Relaxed structures: SnSi5C6

Biaxial strain was applied to SnSi5C6 in the (100) plane. Positive strain is tensile. Indices refer to the conventional cell of the ordered crystal (C2). The atoms and the rest of the lattice relaxed, so that the only stress is the imposed one.

SnSi5C6 (C2), +0.8% biaxial strain in the (100) plane, relaxed in r2SCAN (VASP):
{"group": "C2", "cell": {"a": 9.96, "b": 4.504, "c": 6.369, "beta": 108.5}, "sites": [["C", "4c", 0.0028, 0.0246, 0.2722], ["C", "4c", 0.1671, 0.5046, 0.5817], ["C", "4c", 0.1824, 0.4695, 0.0923], ["Si", "2b", 0, 0.7575, 0.5], ["Si", "4c", 0.1665, 0.2469, 0.8278], ["Si", "4c", 0.1703, 0.2509, 0.3406], ["Sn", "2a", 0, 0.7494, 0]]}

SnSi5C6 (C2), +0.8% biaxial strain in the (100) plane, relaxed in PBEsol (VASP):
{"group": "C2", "cell": {"a": 9.955, "b": 4.507, "c": 6.365, "beta": 108.51}, "sites": [["C", "4c", 0.0028, 0.0243, 0.2721], ["C", "4c", 0.1669, 0.5045, 0.5817], ["C", "4c", 0.1823, 0.4696, 0.0921], ["Si", "2b", 0, 0.7568, 0.5], ["Si", "4c", 0.1665, 0.2474, 0.8277], ["Si", "4c", 0.1703, 0.2511, 0.3408], ["Sn", "2a", 0, 0.7495, 0]]}

SnSi5C6 (C2), +1.6% biaxial strain in the (100) plane, relaxed in r2SCAN (VASP):
{"group": "C2", "cell": {"a": 9.948, "b": 4.54, "c": 6.42, "beta": 108.67}, "sites": [["C", "4c", 0.0028, 0.024, 0.2724], ["C", "4c", 0.1671, 0.5043, 0.5817], ["C", "4c", 0.1823, 0.4692, 0.0922], ["Si", "2b", 0, 0.7577, 0.5], ["Si", "4c", 0.1666, 0.2468, 0.8279], ["Si", "4c", 0.1703, 0.2513, 0.3406], ["Sn", "2a", 0, 0.7509, 0]]}

SnSi5C6 (C2), +1.6% biaxial strain in the (100) plane, relaxed in PBEsol (VASP):
{"group": "C2", "cell": {"a": 9.941, "b": 4.543, "c": 6.416, "beta": 108.68}, "sites": [["C", "4c", 0.0028, 0.0236, 0.2723], ["C", "4c", 0.167, 0.5042, 0.5818], ["C", "4c", 0.1821, 0.4693, 0.092], ["Si", "2b", 0, 0.757, 0.5], ["Si", "4c", 0.1666, 0.2473, 0.8278], ["Si", "4c", 0.1703, 0.2515, 0.3407], ["Sn", "2a", 0, 0.7511, 0]]}

SnSi5C6 (C2), +2.4% biaxial strain in the (100) plane, relaxed in r2SCAN (VASP):
{"group": "C2", "cell": {"a": 9.939, "b": 4.575, "c": 6.47, "beta": 108.84}, "sites": [["C", "4c", 0.0028, 0.0234, 0.2726], ["C", "4c", 0.1672, 0.5042, 0.5817], ["C", "4c", 0.1821, 0.4691, 0.0921], ["Si", "2b", 0, 0.7579, 0.5], ["Si", "4c", 0.1666, 0.2466, 0.828], ["Si", "4c", 0.1703, 0.2516, 0.3406], ["Sn", "2a", 0, 0.7523, 0]]}

SnSi5C6 (C2), +2.4% biaxial strain in the (100) plane, relaxed in PBEsol (VASP):
{"group": "C2", "cell": {"a": 9.929, "b": 4.578, "c": 6.466, "beta": 108.86}, "sites": [["C", "4c", 0.0029, 0.023, 0.2726], ["C", "4c", 0.167, 0.5039, 0.5818], ["C", "4c", 0.182, 0.4691, 0.0919], ["Si", "2b", 0, 0.7573, 0.5], ["Si", "4c", 0.1666, 0.2473, 0.8279], ["Si", "4c", 0.1703, 0.2519, 0.3407], ["Sn", "2a", 0, 0.7526, 0]]}

SnSi5C6 (C2), +2.4% biaxial strain in the (100) plane, other dimensions held, relaxed in r2SCAN (VASP):
{"group": "C2", "cell": {"a": 9.993, "b": 4.575, "c": 6.47, "beta": 108.72}, "sites": [["C", "4c", 0.0028, 0.0238, 0.2724], ["C", "4c", 0.1672, 0.5043, 0.5816], ["C", "4c", 0.1821, 0.4694, 0.0922], ["Si", "2b", 0, 0.758, 0.5], ["Si", "4c", 0.1666, 0.2465, 0.828], ["Si", "4c", 0.1703, 0.2513, 0.3405], ["Sn", "2a", 0, 0.7514, 0]]}

SnSi5C6 (C2), +2.4% biaxial strain in the (100) plane, other dimensions held, relaxed in PBEsol (VASP):
{"group": "C2", "cell": {"a": 9.996, "b": 4.578, "c": 6.466, "beta": 108.74}, "sites": [["C", "4c", 0.0028, 0.0234, 0.2723], ["C", "4c", 0.1671, 0.5041, 0.5817], ["C", "4c", 0.182, 0.4695, 0.092], ["Si", "2b", 0, 0.7574, 0.5], ["Si", "4c", 0.1666, 0.247, 0.8279], ["Si", "4c", 0.1703, 0.2515, 0.3406], ["Sn", "2a", 0, 0.7515, 0]]}
